Relaxed structures: PbCl2

The amount of Te in a sheet of PbCl2 was varied, by putting it in place of one Cl atom in cells of 36, 21 and 12 atoms. In each cell the atoms and the in-plane lattice relaxed.

Te substituting for Cl in a sheet of PbCl2, 4.17% Te, spin-polarized, relaxed in PBEsol (GPAW):
36
Lattice="-12.8013 7.4417 0 -0.044 -14.8071 0 0 0 16.2483" pbc="T T F"
Cl -3.219 -4.309 6.261
Cl -7.471 3.107 6.261
Cl -5.036 -8.197 6.532
Cl -5.676 -0.791 6.532
Cl -11.744 3.502 6.532
Te -11.768 -4.284 6.602
Cl -2.975 -11.601 6.833
Cl -1.058 -8.303 6.833
Cl -9.871 -7.818 6.833
Cl -7.758 -4.183 6.833
Cl -9.656 -0.874 6.833
Cl -0.84 -0.441 6.833
Pb -7.46 -9.255 7.81
Pb -5.316 -5.567 7.81
Pb -1.08 -5.497 7.81
Pb -3.259 -1.864 7.81
Pb -5.381 1.837 7.81
Pb -9.616 1.932 7.81
Pb -3.206 -9.261 8.392
Pb -7.513 -1.844 8.392
Pb -11.738 5.619 8.392
Pb -1.067 -12.93 8.531
Pb -9.674 -5.501 8.531
Pb -11.76 -1.863 8.531
Cl -5.609 -10.634 9.431
Cl -3.202 -6.493 9.431
Cl -5.119 -3.232 9.431
Cl -1.336 -3.203 9.431
Cl -7.501 0.923 9.431
Cl -9.347 4.225 9.431
Cl -7.178 -6.952 9.473
Cl -3.527 0.441 9.473
Cl -11.752 1.024 9.473
Cl -1.081 -10.496 10.036
Cl -11.775 -6.73 10.036
Cl -9.645 -3.067 10.036

Te substituting for Cl in a sheet of PbCl2, 7.14% Te, spin-polarized, relaxed in PBEsol (GPAW):
21
Lattice="-10.6659 3.7303 0 2.1024 -11.1021 0 0 0 16.2483" pbc="T T F"
Te -7.487 -4.293 6.451
Cl -0.771 -8.013 6.575
Cl -5.52 -7.719 6.575
Cl -5.503 -0.877 6.575
Cl -3.374 -4.43 6.695
Cl -9.424 -0.663 6.695
Cl -1.098 -0.414 6.695
Pb -5.333 1.865 7.705
Pb -1.042 -5.57 8.068
Pb -3.252 -1.863 8.068
Pb -9.603 1.927 8.068
Pb 1.051 -9.22 8.37
Pb -5.386 -5.538 8.37
Pb -7.459 -1.851 8.37
Cl -3.03 -7.068 9.463
Cl -3.555 0.607 9.463
Cl -7.312 0.954 9.463
Cl -1.077 -3.079 9.552
Cl -7.512 -6.913 9.796
Cl 0.923 -6.691 9.796
Cl -5.204 -3.005 9.796

Te substituting for Cl in a sheet of PbCl2, 12.5% Te, spin-polarized, relaxed in PBEsol (GPAW):
12
Lattice="8.5253 -0.0253 0 -4.2407 7.3958 0 0 0 16.2483" pbc="T T F"
Te 1.075 3.073 6.083
Cl 5.338 3.248 6.724
Cl -1.208 6.678 6.724
Cl 3.379 6.664 6.724
Pb -1.01 1.878 8.07
Pb 3.153 1.865 8.07
Pb 1.082 5.477 8.07
Pb -3.181 5.547 8.401
Cl 5.33 0.599 9.582
Cl 1.068 0.813 9.68
Cl -0.879 4.209 9.68
Cl 3.036 4.198 9.68
